Relaxed structures: CuSnBiTe3

Films of CuSnBiTe3 were cut with (010), (100) or (110) faces. Each has the bulk's composition, and bare surfaces. Indices refer to the conventional cell of the ordered crystal (P21/m). The in-plane lattice was held at the bulk's, and all atoms relaxed.

CuSnBiTe3 (P21/m), relaxed in PBEsol:
{"group": "P2_1/m", "cell": {"a": 9.189, "b": 4.25, "c": 9.274, "beta": 102.94}, "sites": [["Bi", "2e", 0.1554, 0.75, 0.157], ["Cu", "2e", 0.4299, 0.25, 0.4644], ["Sn", "2e", 0.3406, 0.25, 0.7963], ["Te", "2e", 0.0773, 0.75, 0.8088], ["Te", "2e", 0.2788, 0.75, 0.494], ["Te", "2e", 0.4061, 0.25, 0.1419]]}

The (010) surface of CuSnBiTe3 (P21/m), 8.5 Å film, relaxed in PBEsol:
24
Lattice="9.2745 0.0016 0 -2.0598 8.9549 0 0 0 19.3752" pbc="T T F"
Te 3.72 2.992 6.308
Te 6.863 5.468 6.319
Te 7.287 0.757 6.38
Sn 1.695 5.265 6.692
Bi 0.955 1.523 6.777
Cu 4.521 5.266 7.192
Sn 6.429 3.082 8.054
Bi 6.166 7.597 8.325
Te -0.151 8.419 8.536
Cu 3.068 3.863 8.738
Te 0.365 3.579 8.792
Te 3.15 6.658 8.843
Te 4.065 2.299 10.533
Cu 4.147 5.094 10.637
Te 6.85 5.378 10.584
Te 7.365 0.538 10.839
Bi 1.049 1.36 11.05
Sn 0.786 5.874 11.321
Cu 2.694 3.691 12.183
Bi 6.26 7.434 12.599
Sn 5.52 3.691 12.683
Te -0.072 8.2 12.995
Te 0.352 3.488 13.056
Te 3.494 5.964 13.068

The (100) surface of CuSnBiTe3 (P21/m), 9.0 Å film, relaxed in PBEsol:
12
Lattice="4.2504 0 0 0 9.2745 0 0 0 20.5718" pbc="T T F"
Te 3.188 7.054 6.644
Bi 3.188 0.629 7.438
Te 3.188 3.76 8.296
Sn 1.063 6.251 8.561
Te 1.063 0.394 9.435
Cu 1.063 3.18 9.71
Cu 3.188 4.034 10.862
Te 3.188 6.819 11.137
Sn 3.188 0.962 12.011
Te 1.063 3.453 12.276
Bi 1.063 6.584 13.134
Te 1.063 0.16 13.928

The (110) surface of CuSnBiTe3 (P21/m), 7.7 Å film, relaxed in PBEsol:
24
Lattice="9.2745 0.0015 0 -2.0598 9.9125 0 0 0 19.9837" pbc="T T F"
Te 0.121 2.975 6.62
Sn 5.284 3.127 6.944
Te 5.089 9.138 7.439
Cu 2.467 2.826 7.452
Bi 0.605 0.264 7.584
Te 3.345 5.237 7.744
Te 3.895 0.826 8.128
Te -0.174 7.038 8.577
Bi 5.969 6.586 8.652
Cu 4.025 3.269 9.425
Sn 0.571 4.173 9.471
Te 6.824 3.446 9.552
Te 0.39 1.001 10.432
Sn 6.643 0.274 10.512
Cu 3.189 1.179 10.559
Bi -0.815 7.774 11.332
Te 5.329 7.322 11.406
Te 3.319 3.621 11.855
Te 1.809 9.123 12.24
Bi 6.609 4.183 12.399
Cu 4.746 1.621 12.532
Te 0.065 5.222 12.545
Sn 1.929 1.321 13.04
Te 7.093 1.473 13.363
